Relaxed structures: Hf8C5

In Hf8C5, one Hf atom in 16 (3-fold site) was replaced by Ti or W. All runs used one cell of 26 atoms, in which the atoms and the lattice relaxed.

Hf8C5 (R-3m), relaxed in PBE:
{"group": "R-3m", "cell": {"a": 6.571, "c": 16.023}, "sites": [["C", "3a", 0, 0, 0], ["C", "3b", 0, 0, 0.5], ["C", "9d", 0, 0.5, 0.5], ["Hf", "6c", 0, 0, 0.2445], ["Hf", "18h", 0.0075, 0.5037, 0.7536]]}

Ti substituting for Hf (3-fold site) in Hf8C5 (R-3m), 1 in 16, relaxed in PBE:
{"group": "R3m", "cell": {"a": 6.548, "c": 31.986}, "sites": [["C", "3a", 0, 0, 0.25], ["C", "3a", 0, 0, 0.5001], ["C", "3a", 0, 0, 0.7502], ["C", "3a", 0, 0, 0], ["C", "9b", 0.167, 0.3339, 0.0834], ["C", "9b", 0.1688, 0.3375, 0.5825], ["Hf", "3a", 0, 0, 0.1223], ["Hf", "3a", 0, 0, 0.3779], ["Hf", "3a", 0, 0, 0.6216], ["Hf", "9b", 0.0058, 0.5029, 0.1237], ["Hf", "9b", 0.0078, 0.5039, 0.6229], ["Hf", "9b", 0.1698, 0.3395, 0.2098], ["Hf", "9b", 0.1702, 0.3404, 0.71], ["Ti", "3a", 0, 0, 0.8811]]}

W substituting for Hf (3-fold site) in Hf8C5 (R-3m), 1 in 16, relaxed in PBE:
{"group": "R3m", "cell": {"a": 6.531, "c": 31.92}, "sites": [["C", "3a", 0, 0, 0.2504], ["C", "3a", 0, 0, 0.5001], ["C", "3a", 0, 0, 0.7501], ["C", "3a", 0, 0, 0.9998], ["C", "9b", 0.1669, 0.3338, 0.0837], ["C", "9b", 0.1702, 0.3404, 0.5821], ["Hf", "3a", 0, 0, 0.1221], ["Hf", "3a", 0, 0, 0.3784], ["Hf", "3a", 0, 0, 0.6201], ["Hf", "9b", 0.0032, 0.5016, 0.1245], ["Hf", "9b", 0.0071, 0.5036, 0.6231], ["Hf", "9b", 0.1684, 0.3367, 0.209], ["Hf", "9b", 0.1698, 0.3396, 0.7102], ["W", "3a", 0, 0, 0.8813]]}

W substituting for Hf (3-fold site) in Hf8C5 (R-3m), 1 in 16, relaxed in r2SCAN:
{"group": "R3m", "cell": {"a": 6.513, "c": 31.824}, "sites": [["C", "3a", 0, 0, 0.0002], ["C", "3a", 0, 0, 0.2499], ["C", "3a", 0, 0, 0.4999], ["C", "3a", 0, 0, 0.7495], ["C", "9b", 0.0005, 0.5003, 0.2497], ["C", "9b", 0.0068, 0.5034, 0.7513], ["Hf", "3a", 0, 0, 0.38], ["Hf", "3a", 0, 0, 0.6214], ["Hf", "3a", 0, 0, 0.878], ["Hf", "9b", 0.0032, 0.5016, 0.1244], ["Hf", "9b", 0.0062, 0.5031, 0.6232], ["Hf", "9b", 0.1682, 0.3364, 0.2088], ["Hf", "9b", 0.1704, 0.3407, 0.7103], ["W", "3a", 0, 0, 0.1186]]}
